Relaxed structures: TaWSi4

Biaxial strain was applied to TaWSi4 in the (010) plane. Positive strain is tensile. Indices refer to the conventional cell of the ordered crystal (C2/m). On the tetragonal axes of the simpler crystal in which Ta and W aren't told apart, (010) is of the type {100}. The atoms and the rest of the lattice relaxed, so that the only stress is the imposed one.

TaWSi4 (C2/m), -1.2% biaxial strain in the (010) plane, relaxed in PBE (Quantum ESPRESSO):
{"group": "C2/m", "cell": {"a": 8.549, "b": 3.284, "c": 6.438, "beta": 112.03}, "sites": [["Si", "4i", 0.1666, 0.5, 0.3294], ["Si", "4i", 0.1666, 0.5, 0.8363], ["Ta", "2c", 0, 0, 0.5], ["W", "2a", 0, 0, 0]]}

TaWSi4 (C2/m), +1.2% biaxial strain in the (010) plane, relaxed in PBE (Quantum ESPRESSO):
{"group": "C2/m", "cell": {"a": 8.756, "b": 3.226, "c": 6.594, "beta": 112.03}, "sites": [["Si", "4i", 0.1662, 0.5, 0.837], ["Si", "4i", 0.1663, 0.5, 0.3285], ["Ta", "2c", 0, 0, 0.5], ["W", "2a", 0, 0, 0]]}

TaWSi4 (C2/m), +2.4% biaxial strain in the (010) plane, relaxed in PBE (Quantum ESPRESSO):
{"group": "C2/m", "cell": {"a": 8.86, "b": 3.192, "c": 6.672, "beta": 112.03}, "sites": [["Si", "4i", 0.1657, 0.5, 0.8372], ["Si", "4i", 0.1658, 0.5, 0.3277], ["Ta", "2c", 0, 0, 0.5], ["W", "2a", 0, 0, 0]]}

TaWSi4 (C2/m), +2.4% biaxial strain in the (010) plane, other dimensions held, relaxed in PBE (Quantum ESPRESSO):
{"group": "C2/m", "cell": {"a": 8.86, "b": 3.256, "c": 6.672, "beta": 112.03}, "sites": [["Si", "4i", 0.1653, 0.5, 0.8369], ["Si", "4i", 0.1655, 0.5, 0.3277], ["Ta", "2c", 0, 0, 0.5], ["W", "2a", 0, 0, 0]]}
